Relaxed structures: Ge2Si11C

Hydrostatic pressure was applied to Ge2Si11C. The atoms and the lattice relaxed at each pressure.

Ge2Si11C (Imm2), at 3 GPa, relaxed in r2SCAN (VASP):
{"group": "Imm2", "cell": {"a": 3.719, "b": 3.723, "c": 37.006}, "sites": [["C", "2b", 0, 0.5, 0.358], ["Ge", "2b", 0, 0.5, 0.6441], ["Ge", "2b", 0, 0.5, 0.7943], ["Si", "2a", 0, 0, 0.1057], ["Si", "2a", 0, 0, 0.2562], ["Si", "2a", 0, 0, 0.3839], ["Si", "2a", 0, 0, 0.5317], ["Si", "2a", 0, 0, 0.6824], ["Si", "2a", 0, 0, 0.8323], ["Si", "2a", 0, 0, 0.9576], ["Si", "2b", 0, 0.5, 0.0688], ["Si", "2b", 0, 0.5, 0.2193], ["Si", "2b", 0, 0.5, 0.4947], ["Si", "2b", 0, 0.5, 0.9208]]}

Ge2Si11C (Imm2), at 3 GPa, relaxed in PBEsol (VASP):
{"group": "Imm2", "cell": {"a": 3.715, "b": 3.716, "c": 36.91}, "sites": [["C", "2a", 0, 0, 0.6419], ["Ge", "2a", 0, 0, 0.2051], ["Ge", "2a", 0, 0, 0.3559], ["Si", "2a", 0, 0, 0.0798], ["Si", "2a", 0, 0, 0.5058], ["Si", "2a", 0, 0, 0.7803], ["Si", "2a", 0, 0, 0.9314], ["Si", "2b", 0, 0.5, 0.1167], ["Si", "2b", 0, 0.5, 0.2432], ["Si", "2b", 0, 0.5, 0.3943], ["Si", "2b", 0, 0.5, 0.5429], ["Si", "2b", 0, 0.5, 0.6668], ["Si", "2b", 0, 0.5, 0.8173], ["Si", "2b", 0, 0.5, 0.9686]]}

Ge2Si11C (Imm2), at 6 GPa, relaxed in r2SCAN (VASP):
{"group": "Imm2", "cell": {"a": 3.688, "b": 3.692, "c": 36.7}, "sites": [["C", "2a", 0, 0, 0.358], ["Ge", "2a", 0, 0, 0.6441], ["Ge", "2a", 0, 0, 0.7945], ["Si", "2a", 0, 0, 0.0688], ["Si", "2a", 0, 0, 0.2194], ["Si", "2a", 0, 0, 0.4946], ["Si", "2a", 0, 0, 0.9207], ["Si", "2b", 0, 0.5, 0.1057], ["Si", "2b", 0, 0.5, 0.2564], ["Si", "2b", 0, 0.5, 0.3837], ["Si", "2b", 0, 0.5, 0.5316], ["Si", "2b", 0, 0.5, 0.6825], ["Si", "2b", 0, 0.5, 0.8326], ["Si", "2b", 0, 0.5, 0.9575]]}

Ge2Si11C (Imm2), at 6 GPa, relaxed in PBEsol (VASP):
{"group": "Imm2", "cell": {"a": 3.682, "b": 3.685, "c": 36.588}, "sites": [["C", "2b", 0, 0.5, 0.6419], ["Ge", "2b", 0, 0.5, 0.2049], ["Ge", "2b", 0, 0.5, 0.3558], ["Si", "2a", 0, 0, 0.117], ["Si", "2a", 0, 0, 0.243], ["Si", "2a", 0, 0, 0.3943], ["Si", "2a", 0, 0, 0.5431], ["Si", "2a", 0, 0, 0.6665], ["Si", "2a", 0, 0, 0.8172], ["Si", "2a", 0, 0, 0.9687], ["Si", "2b", 0, 0.5, 0.08], ["Si", "2b", 0, 0.5, 0.5059], ["Si", "2b", 0, 0.5, 0.7802], ["Si", "2b", 0, 0.5, 0.9314]]}

Ge2Si11C (Imm2), at 12 GPa, relaxed in r2SCAN (VASP):
{"group": "Imm2", "cell": {"a": 3.634, "b": 3.637, "c": 36.169}, "sites": [["C", "2b", 0, 0.5, 0.358], ["Ge", "2b", 0, 0.5, 0.6442], ["Ge", "2b", 0, 0.5, 0.7947], ["Si", "2a", 0, 0, 0.1057], ["Si", "2a", 0, 0, 0.2567], ["Si", "2a", 0, 0, 0.3832], ["Si", "2a", 0, 0, 0.5315], ["Si", "2a", 0, 0, 0.6826], ["Si", "2a", 0, 0, 0.833], ["Si", "2a", 0, 0, 0.9572], ["Si", "2b", 0, 0.5, 0.0687], ["Si", "2b", 0, 0.5, 0.2196], ["Si", "2b", 0, 0.5, 0.4944], ["Si", "2b", 0, 0.5, 0.9204]]}

Ge2Si11C (Imm2), at 12 GPa, relaxed in PBEsol (VASP):
{"group": "Imm2", "cell": {"a": 3.625, "b": 3.632, "c": 36.033}, "sites": [["C", "2b", 0, 0.5, 0.642], ["Ge", "2b", 0, 0.5, 0.2046], ["Ge", "2b", 0, 0.5, 0.3558], ["Si", "2a", 0, 0, 0.1175], ["Si", "2a", 0, 0, 0.2427], ["Si", "2a", 0, 0, 0.3943], ["Si", "2a", 0, 0, 0.5434], ["Si", "2a", 0, 0, 0.6659], ["Si", "2a", 0, 0, 0.8171], ["Si", "2a", 0, 0, 0.9688], ["Si", "2b", 0, 0.5, 0.0804], ["Si", "2b", 0, 0.5, 0.5062], ["Si", "2b", 0, 0.5, 0.78], ["Si", "2b", 0, 0.5, 0.9315]]}
